Crystal record: Ir2Au3 (Immm)

This crystal was built from Ir2Pd3 (Immm; itself made from Pd by substitution) by replacing Pd by Au.

We optimised the atoms and lattice with plane-wave PBEsol in VASP, keeping the symmetry. For comparison we relaxed it with the machine-learned potential MACE-MPA-0.

Computing times, on virtual CPUs of a shared server
Method | k-points | One run
PBEsol (VASP) | 13×13×13 | not given
r2SCAN (Quantum ESPRESSO) | 13×13×13 | 5.5 min on 16 CPUs
MACE-MPA-0 | n/a | under 1 s on 1 CPU
One run is the wall time to compute the 5-atom cell from scratch, at fixed geometry with those k-points, plus any analysis of its bands, orbitals and charges, which differs between methods.

The density of states is a broadened average over interpolated bands, and can be 20% or more from the value at the Fermi level itself.

data_Ir2Au3
_symmetry_space_group_name_H-M 'Immm'
_symmetry_Int_Tables_number 71
_cell_length_a 2.785
_cell_length_b 4.057
_cell_length_c 13.982
_cell_angle_alpha 90
_cell_angle_beta 90
_cell_angle_gamma 90
loop_
_atom_site_label
_atom_site_fract_x
_atom_site_fract_y
_atom_site_fract_z
Au1 0 0 0.1987
Au2 0 0 0
Ir1 0 0 0.4062

Formation energy (eV/atom): PBEsol gives 0.434, MACE-MPA-0 gives 0.437
Volume per atom (Å³): PBEsol gives 15.80, MACE-MPA-0 gives 16.39
Bulk modulus (GPa): MACE-MPA-0 gives 185
Density of states within 0.4 eV of E_F (states/eV per atom): PBEsol gives 1.15

It has no band gap in PBEsol, and the states at the Fermi level are mainly Ir d and Au d.

At 0 K, MACE-MPA-0 finds no imaginary vibration in a supercell of 40 atoms. In PBEsol it is unstable against its elements.